Crystal record: TaMoN2Cl2 (P-6m2)

This crystal was modelled from TaMoP2Cl2 (P-6m2; itself made from MoS2 by substitution) by replacing P by N.

How was it computed?
Structure relaxed by PBE+D3(BJ) in the program VASP.

Computing times, on virtual CPUs of a shared server
Method | k-points | One run
PBE+D3(BJ) (VASP) | 15×15×3 | 1.8 min on 1 CPU
r2SCAN+rVV10 (VASP) | 15×15×3 | 9.6 min on 1 CPU
One run is the wall time to compute the 6-atom cell from scratch, at fixed geometry with those k-points, plus any analysis of its bands, orbitals and charges, which differs between methods.

A machine-learned potential finds that this structure, once disturbed, distorts and gains at least 21 meV per atom. The density of states is a broadened average over interpolated bands, and can be 20% or more from the value at the Fermi level itself.

What does the calculation predict?
Method | Formation energy (eV/atom) | Volume per atom (Å³) | Density of states at E_F (states/eV per atom)
PBE+D3(BJ) | −0.283 | 14.06 | 0.51

It has no band gap in PBE+D3(BJ), and the states at the Fermi level are mainly N p and Mo d.

Where are the atoms?
The crystal is hexagonal (P-6m2). Its primitive cell in JSON:
{"lattice_angstrom": [[3.0192, 0.0, 0.0], [-1.5096, 2.6147, 0.0], [0.0, 0.0, 10.6875]], "species": ["N", "N", "Cl", "Cl", "Mo", "Ta"], "fractional": [[0.6667, 0.3333, 0.3946], [0.6667, 0.3333, 0.6054], [0.3333, 0.6667, 0.1679], [0.3333, 0.6667, 0.8321], [0.3333, 0.6667, 0.5], [0.6667, 0.3333, 0.0]]}